Relaxed structures: HfIr2NiSi4

Biaxial strain was applied to HfIr2NiSi4 in the (010) plane. Positive strain is tensile. Indices refer to the conventional cell of the ordered crystal (Pm). The atoms and the rest of the lattice relaxed, so that the only stress is the imposed one.

HfIr2NiSi4 (Pm), -1.6% biaxial strain in the (010) plane, relaxed in PBE (VASP):
{"group": "Pm", "cell": {"a": 4.927, "b": 3.821, "c": 6.269, "beta": 99.92}, "sites": [["Hf", "1a", 0.7014, 0, 0.7196], ["Ir", "1a", 0.8791, 0, 0.1906], ["Ir", "1b", 0.3581, 0.5, 0.3565], ["Ni", "1b", 0.209, 0.5, 0.7524], ["Si", "1a", 0.1897, 0, 0.5338], ["Si", "1a", 0.222, 0, 0.9777], ["Si", "1b", 0.5911, 0.5, 0.0302], ["Si", "1b", 0.8496, 0.5, 0.4394]]}

HfIr2NiSi4 (Pm), -0.8% biaxial strain in the (010) plane, relaxed in PBE (VASP):
{"group": "Pm", "cell": {"a": 4.967, "b": 3.79, "c": 6.32, "beta": 99.92}, "sites": [["Hf", "1a", 0.7012, 0, 0.7208], ["Ir", "1a", 0.881, 0, 0.191], ["Ir", "1b", 0.3629, 0.5, 0.3588], ["Ni", "1b", 0.2092, 0.5, 0.7511], ["Si", "1a", 0.191, 0, 0.5321], ["Si", "1a", 0.217, 0, 0.9753], ["Si", "1b", 0.5874, 0.5, 0.0317], ["Si", "1b", 0.8504, 0.5, 0.4392]]}

HfIr2NiSi4 (Pm), +0.8% biaxial strain in the (010) plane, relaxed in PBE (VASP):
{"group": "Pm", "cell": {"a": 5.047, "b": 3.73, "c": 6.422, "beta": 99.92}, "sites": [["Hf", "1a", 0.7008, 0, 0.7234], ["Ir", "1a", 0.8836, 0, 0.1918], ["Ir", "1b", 0.3725, 0.5, 0.3623], ["Ni", "1b", 0.2081, 0.5, 0.7484], ["Si", "1a", 0.1934, 0, 0.5284], ["Si", "1a", 0.2089, 0, 0.9726], ["Si", "1b", 0.5811, 0.5, 0.0338], ["Si", "1b", 0.8516, 0.5, 0.4393]]}

HfIr2NiSi4 (Pm), +1.6% biaxial strain in the (010) plane, relaxed in PBE (VASP):
{"group": "Pm", "cell": {"a": 5.087, "b": 3.701, "c": 6.473, "beta": 99.92}, "sites": [["Hf", "1a", 0.7006, 0, 0.7247], ["Ir", "1a", 0.8843, 0, 0.1922], ["Ir", "1b", 0.3776, 0.5, 0.364], ["Ni", "1b", 0.2073, 0.5, 0.7471], ["Si", "1a", 0.1947, 0, 0.5263], ["Si", "1a", 0.2051, 0, 0.9717], ["Si", "1b", 0.5782, 0.5, 0.0345], ["Si", "1b", 0.8522, 0.5, 0.4395]]}

HfIr2NiSi4 (Pm), +1.6% biaxial strain in the (010) plane, other dimensions held, relaxed in PBE (VASP):
{"group": "Pm", "cell": {"a": 5.087, "b": 3.76, "c": 6.473, "beta": 99.92}, "sites": [["Hf", "1a", 0.6993, 0, 0.7248], ["Ir", "1a", 0.8851, 0, 0.1929], ["Ir", "1b", 0.378, 0.5, 0.3663], ["Ni", "1b", 0.207, 0.5, 0.7471], ["Si", "1a", 0.1957, 0, 0.5261], ["Si", "1a", 0.2031, 0, 0.9679], ["Si", "1b", 0.5783, 0.5, 0.0364], ["Si", "1b", 0.8535, 0.5, 0.4385]]}
